La2Ag3Pd (Pmm2)

La2Ag3Pd was built from La2Ag3Cu (Pmm2) by replacing Cu by Ni, then replacing Ni by Pd.

The DFT code relaxed the cell in r2SCAN, with the DFT code's soft PAW datasets, plane waves to 500 eV, Gaussian smearing of 0.1 eV. A copy was also relaxed with the hybrid HSE06, PBEsol and the machine-learned potential SevenNet-0.

Computing times, on virtual CPUs of a shared AMD EPYC server
Method | k-points | One run
r2SCAN | 10×8×5 | 2.2 min on 1 CPU
PBEsol | 10×8×5 | 80 s on 1 CPU
r2SCAN+rVV10 | 10×8×5 | 78 s on 1 CPU
HSE06 | 8×7×4 | 3.6 min on 4 CPUs
SevenNet-0 | n/a | under 1 s on 1 CPU
One run is the wall time to compute the 6-atom cell from scratch, at fixed geometry with those k-points, plus any analysis of its bands, orbitals and charges, which differs between methods.

A machine-learned potential finds that this structure, once disturbed, distorts and gains at least 7 meV per atom. HSE06 tends to make a metal's bands too wide and its moments too large, so a GGA is often nearer to measurement. The density of states is a broadened average over interpolated bands, and can be 20% or more from the value at the Fermi level itself.

The crystal is orthorhombic (Pmm2). Its primitive cell in fractional coordinates:
a, b, c = 3.75, 4.764, 8.131 Å; α, β, γ = 90°, 90°, 90°
Pd 0.5 0 0.3195
Ag 0.5 0 0.6557
Ag 0.5 0.5 0.1532
Ag 0.5 0.5 0.818
La 0 0 0.0108
La 0 0.5 0.473

Property | Method and value
Formation energy (eV/atom) | r2SCAN gives −0.434, HSE06 gives −0.463, PBEsol gives −0.387, SevenNet-0 gives −0.447
Volume per atom (Å³) | r2SCAN gives 24.21, HSE06 gives 24.74, PBEsol gives 23.09, SevenNet-0 gives 24.48
Density of states at E_F (states/eV per atom) | r2SCAN gives 0.72, HSE06 gives 0.64, PBEsol gives 0.74

It has no band gap in r2SCAN. It has none in HSE06 either.

At 0 K, SevenNet-0 finds it unstable against strain.